Relaxed structures: MgMn2F6

Films of MgMn2F6 were cut with (0001) or (10-11) faces. Each has the bulk's composition, and bare surfaces. Indices refer to the conventional cell of the ordered crystal (R-3). The in-plane lattice was held at the bulk's, and all atoms relaxed.

MgMn2F6 (R-3), spin-polarized, relaxed in HSE06:
{"group": "R-3", "cell": {"a": 5.653, "c": 15.252}, "sites": [["F", "18f", 0.0384, 0.5991, 0.5817], ["Mg", "3a", 0, 0, 0], ["Mn", "6c", 0, 0, 0.1941]]}

The (0001) surface of MgMn2F6 (R-3), 10.1 Å film, spin-polarized, relaxed in HSE06:
18
Lattice="5.6518 0 0 -2.8259 4.8946 0 0 0 22.3137" pbc="T T F"
F 0.903 1.705 7.738
F -1.801 3.26 7.738
F 0.898 4.824 7.738
Mn 0 0 8.663
Mn 2.826 1.632 8.68
Mg 0 3.263 8.665
F -0.896 1.705 9.6
F 1.798 3.267 9.6
F -0.902 4.818 9.6
F 3.728 0.077 12.713
F 1.028 1.628 12.713
F 3.722 3.19 12.713
Mg 2.826 1.632 13.649
Mn 0 3.263 13.633
Mn 0 0 13.651
F 1.928 0.071 14.575
F 4.627 1.634 14.575
F 1.923 3.19 14.575

The (10-11) surface of MgMn2F6 (R-3), 9.2 Å film, spin-polarized, relaxed in HSE06:
18
Lattice="6.0401 -0.0191 0 -2.6284 5.0034 0 0 0 21.1335" pbc="T T F"
F 2.444 1.573 6.502
Mn 1.061 0.493 7.399
F -0.654 1.556 7.555
Mg 3.496 1.743 8.143
F 3.989 3.671 8.103
F 0.408 4.808 8.299
F 1.638 1.929 8.974
Mn -0.045 3.06 9.184
F 4.375 1.827 9.951
F -0.15 3.585 11.183
Mn 4.27 2.352 11.95
F 2.587 3.483 12.16
F 3.817 0.603 12.835
F 0.236 1.741 13.03
Mg 0.729 3.669 12.99
F -1.161 3.875 13.578
Mn 3.164 4.919 13.734
F 1.781 3.839 14.631

The (10-11) surface of MgMn2F6 (R-3), 9.2 Å film, spin-polarized, relaxed in PBEsol:
18
Lattice="6.0102 0.0001 0 -2.5996 4.9486 0 0 0 21.1335" pbc="T T F"
F 2.386 1.559 6.528
Mn 1.043 0.478 7.418
F -0.659 1.554 7.562
F 3.929 3.667 8.13
Mg 3.462 1.729 8.167
F 0.436 4.728 8.301
F 1.616 1.876 9.016
Mn -0.051 3.015 9.188
F 4.358 1.814 9.965
F -0.137 3.561 11.168
Mn 4.272 2.36 11.945
F 2.606 3.498 12.118
F 3.785 0.647 12.832
F 0.292 1.708 13.004
Mg 0.759 3.646 12.967
F -1.13 3.821 13.571
Mn 3.178 4.897 13.716
F 1.835 3.815 14.605

The (10-11) surface of MgMn2F6 (R-3), 9.2 Å film, spin-polarized, relaxed in r2SCAN:
18
Lattice="5.9498 -0.0177 0 -2.5882 4.9269 0 0 0 21.1335" pbc="T T F"
F 2.371 1.635 6.571
Mn 1.048 0.472 7.433
F -0.623 1.611 7.544
Mg 3.459 1.715 8.192
F 0.471 4.693 8.223
F 3.892 3.65 8.256
F 1.637 1.817 9.08
Mn -0.004 3.015 9.216
F 4.376 1.698 9.97
F -0.213 3.632 11.163
Mn 4.167 2.315 11.917
F 2.526 3.513 12.053
F 3.692 0.637 12.91
F 0.271 1.68 12.877
Mg 0.704 3.616 12.942
F -1.164 3.737 13.589
Mn 3.115 4.858 13.701
F 1.792 3.695 14.562

The (10-11) surface of MgMn2F6 (R-3), 9.2 Å film, spin-polarized, relaxed in r2SCAN+rVV10:
18
Lattice="5.8551 -0.0211 0 -2.55 4.8542 0 0 0 21.1335" pbc="T T F"
F 2.467 1.56 6.672
Mn 1.181 0.35 7.524
F -0.43 1.566 7.602
F 0.652 4.493 8.235
Mg 3.578 1.585 8.265
F 3.932 3.517 8.426
F 1.797 1.658 9.227
Mn 0.187 2.883 9.344
F 4.494 1.501 10.032
F -0.401 3.746 11.101
Mn 3.906 2.364 11.79
F 2.297 3.589 11.907
F 0.161 1.73 12.708
F 3.442 0.754 12.899
Mg 0.515 3.663 12.869
F -1.332 3.702 13.531
Mn 5.462 0.043 13.61
F 1.626 3.688 14.462
